RuAl12 (Im-3)

The starting structure is a calculated one from the Alexandria database (agm005540044).

We optimised the atoms and lattice with plane-wave r2SCAN in our DFT code, keeping the symmetry. We then ran the hybrid HSE06 (our DFT code) on the result. For comparison we relaxed it with PBEsol (our DFT code) and the machine-learned potential PET-OMat-S.

Computing times, on virtual CPUs of a shared Intel Xeon server
Method | k-points | One run
r2SCAN (our DFT code) | 7×7×7 | 35 s on 1 CPU
r2SCAN (GPAW) | 7×7×7 | not given
PBEsol (our DFT code) | 7×7×7 | 20 s on 1 CPU
r2SCAN+rVV10 (our DFT code) | 7×7×7 | 31 s on 1 CPU
OFR2 (VASP) | 7×7×7 | not given
TASK (VASP) | 7×7×7 | not given
HSE06 (our DFT code) | 7×7×7 | 47 s on 8 CPUs
PET-OMat-S | n/a | under 1 s on 1 CPU
One run is the wall time to compute the 13-atom cell from scratch, at fixed geometry with those k-points, plus any analysis of its bands, orbitals and charges, which differs between methods.

HSE06 tends to make a metal's bands too wide and its moments too large, so a GGA is often nearer to measurement. The density of states is a broadened average over interpolated bands, and can be 20% or more from the value at the Fermi level itself.

Property | Method and value
Formation energy (eV/atom) | r2SCAN gives −0.186, PBEsol gives −0.174, PET-OMat-S gives −0.165
Volume per atom (Å³) | r2SCAN gives 15.99, PBEsol gives 16.02, PET-OMat-S gives 16.36
Bulk modulus (GPa) | PBEsol gives 100, PET-OMat-S gives 90
Density of states within 0.4 eV of E_F (states/eV per atom) | r2SCAN gives 0.26, HSE06 gives 0.22, PBEsol gives 0.28
Shear modulus (GPa) | PBEsol gives 63, PET-OMat-S gives 50
Debye temperature from elasticity (K) | PBEsol gives 566, PET-OMat-S gives 504
Highest phonon at Γ (cm⁻¹) | PBEsol gives 382, PET-OMat-S gives 353

It has no band gap in r2SCAN, and the states at the Fermi level are mainly Al p and Al s. It has none in HSE06 either.

At 0 K, PBEsol finds no imaginary vibration at the zone centre.

The crystal is cubic, Im-3 (No. 204), with a = 7.464 Å. Its sites are Al 24g (0, 0.307, 0.189); Ru 2a (0, 0, 0).